Relaxed structures: Ca2MgPt4Sn3

One point defect at a time was put into Ca2MgPt4Sn3: Sn-on-Ca antisite; Sn-on-Pt antisite (site 2 of 3); Sn interstitial. The perfect cell has 30 atoms. Its lattice was held, and the atoms relaxed.

Ca2MgPt4Sn3 (P-4m2), relaxed in PBEsol:
{"group": "P-4m2", "cell": {"a": 4.383, "c": 11.167}, "sites": [["Ca", "2g", 0, 0.5, 0.7455], ["Mg", "1a", 0, 0, 0], ["Pt", "1c", 0.5, 0.5, 0.5], ["Pt", "1d", 0, 0, 0.5], ["Pt", "2g", 0, 0.5, 0.1366], ["Sn", "1b", 0.5, 0.5, 0], ["Sn", "2g", 0, 0.5, 0.3676]]}

Ca2MgPt4Sn3 (P-4m2), relaxed in r2SCAN:
{"group": "P-4m2", "cell": {"a": 4.464, "c": 10.991}, "sites": [["Ca", "2g", 0, 0.5, 0.7422], ["Mg", "1a", 0, 0, 0], ["Pt", "1c", 0.5, 0.5, 0.5], ["Pt", "1d", 0, 0, 0.5], ["Pt", "2g", 0, 0.5, 0.1339], ["Sn", "1b", 0.5, 0.5, 0], ["Sn", "2g", 0, 0.5, 0.3693]]}

A neutral Sn-on-Ca antisite in Ca2MgPt4Sn3 (P-4m2), 30-atom cell, relaxed in PBEsol:
30
Lattice="4.3829 4.3829 0 -8.7659 4.3829 0 0 0 11.1673" pbc="T T T"
Mg 0.003 0.03 0.013
Mg -4.383 4.383 0.011
Mg -0.003 4.353 0.013
Sn -2.191 6.574 0.109
Pt -2.183 4.302 1.532
Pt 2.191 4.383 1.518
Pt -6.583 4.464 1.532
Sn 0 2.191 2.603
Ca -4.392 2.225 2.867
Ca -4.374 6.541 2.867
Sn -6.62 4.397 4.115
Sn -2.146 4.369 4.115
Sn 2.191 4.383 4.109
Pt -4.383 4.383 5.546
Pt -2.201 2.19 5.601
Pt 0.018 4.407 5.637
Pt -6.564 6.576 5.601
Pt -2.191 6.574 5.579
Pt -4.401 8.742 5.637
Sn -4.39 2.228 7.077
Sn 0 2.191 7.06
Sn -4.376 6.537 7.077
Ca -6.597 4.376 8.341
Ca -2.168 4.39 8.341
Ca 2.191 4.383 8.299
Pt 0 2.191 9.629
Pt -0.082 6.545 9.654
Pt -4.301 6.604 9.654
Sn -2.226 2.167 11.102
Sn -6.54 6.599 11.102

A neutral Sn-on-Ca antisite in Ca2MgPt4Sn3 (P-4m2), 30-atom cell, relaxed in r2SCAN:
30
Lattice="4.4641 4.4641 0 -8.9282 4.4641 0 0 0 10.9906" pbc="T T T"
Mg -0.057 0.075 0.027
Mg 0.057 4.389 0.027
Sn -2.232 6.696 0.101
Pt -2.203 4.356 1.403
Pt -6.725 4.572 1.403
Pt 2.232 4.464 1.628
Sn 0 2.232 2.598
Ca -4.398 2.221 2.826
Ca -4.53 6.707 2.826
Sn -6.712 4.415 3.979
Sn -2.217 4.513 3.979
Sn 2.232 4.464 4.282
Pt -4.464 4.464 5.391
Pt -2.353 2.36 5.518
Pt -6.576 6.568 5.518
Pt -2.232 6.696 5.484
Pt -0.107 4.616 5.594
Pt -4.357 8.777 5.594
Sn 0 2.232 6.764
Sn -4.526 2.367 7.02
Sn -4.403 6.561 7.02
Ca 2.232 4.464 8.031
Ca -2.123 4.435 8.227
Ca -6.806 4.493 8.227
Pt 0 2.232 9.391
Pt -0.047 6.631 9.586
Pt -4.418 6.762 9.586
Sn -2.225 2.145 10.923
Sn 2.225 2.319 10.923
Mg -4.464 4.464 10.983

A neutral Sn-on-Pt antisite (site 2 of 3) in Ca2MgPt4Sn3 (P-4m2), 30-atom cell, relaxed in PBEsol:
{"group": "C222", "cell": {"a": 6.198, "b": 18.595, "c": 11.167}, "sites": [["Ca", "4k", 0.25, 0.25, 0.7424], ["Ca", "8l", 0.2358, 0.0861, 0.2459], ["Mg", "2a", 0, 0, 0], ["Mg", "4g", 0, 0.3302, 0], ["Pt", "2c", 0, 0.5, 0.5], ["Pt", "4h", 0, 0.158, 0.5], ["Pt", "4h", 0, 0.3353, 0.5], ["Pt", "4k", 0.25, 0.25, 0.1441], ["Pt", "8l", 0.2485, 0.0855, 0.8728], ["Sn", "2b", 0, 0.5, 0], ["Sn", "2d", 0, 0, 0.5], ["Sn", "4g", 0, 0.1709, 0], ["Sn", "4k", 0.25, 0.25, 0.3763], ["Sn", "8l", 0.224, 0.4139, 0.6459]]}

A neutral Sn-on-Pt antisite (site 2 of 3) in Ca2MgPt4Sn3 (P-4m2), 30-atom cell, relaxed in r2SCAN:
{"group": "C222", "cell": {"a": 6.313, "b": 18.94, "c": 10.991}, "sites": [["Ca", "4k", 0.25, 0.25, 0.7345], ["Ca", "8l", 0.2339, 0.0893, 0.2462], ["Mg", "2a", 0, 0, 0], ["Mg", "4g", 0, 0.3281, 0], ["Pt", "2c", 0, 0.5, 0.5], ["Pt", "4h", 0, 0.1516, 0.5], ["Pt", "4h", 0, 0.3404, 0.5], ["Pt", "4k", 0.25, 0.25, 0.1495], ["Pt", "8l", 0.2475, 0.0869, 0.8802], ["Sn", "2b", 0, 0.5, 0], ["Sn", "2d", 0, 0, 0.5], ["Sn", "4g", 0, 0.1737, 0], ["Sn", "4k", 0.25, 0.25, 0.3884], ["Sn", "8l", 0.2224, 0.4167, 0.6499]]}

A neutral Sn interstitial in Ca2MgPt4Sn3 (P-4m2), 30-atom cell, relaxed in PBEsol:
31
Lattice="4.3829 4.3829 0 -8.7659 4.3829 0 0 0 11.1673" pbc="T T T"
Sn 1.91 2.34 0.632
Pt -2.258 3.96 1.142
Sn -1.731 1.139 1.62
Pt -6.738 4.221 1.64
Pt 0.419 4.231 2.267
Ca -4.299 2.56 2.938
Ca -4.36 6.572 2.881
Ca 0.346 1.928 3.641
Sn -1.919 4.52 3.699
Sn -6.435 4.189 4.255
Sn 2.254 4.523 4.43
Pt -4.16 4.54 5.427
Pt -2.113 2.577 5.514
Pt -6.285 6.486 5.633
Pt -0.024 4.39 5.695
Pt -2.13 6.351 5.66
Pt -4.221 8.352 5.694
Sn 0.089 1.97 6.892
Sn -4.256 2.349 6.942
Sn -4.242 6.365 7.41
Ca 2.186 4.264 7.98
Ca -6.539 4.294 8.134
Ca -1.892 4.448 8.099
Pt 0.595 2.197 9.464
Pt -0.266 6.596 9.502
Pt -5.04 6.545 9.876
Sn -2.059 2.234 10.224
Mg -8.674 4.406 10.926
Mg 0.022 4.426 10.875
Sn -2.443 6.433 11.118
Mg -4.631 4.274 11.16
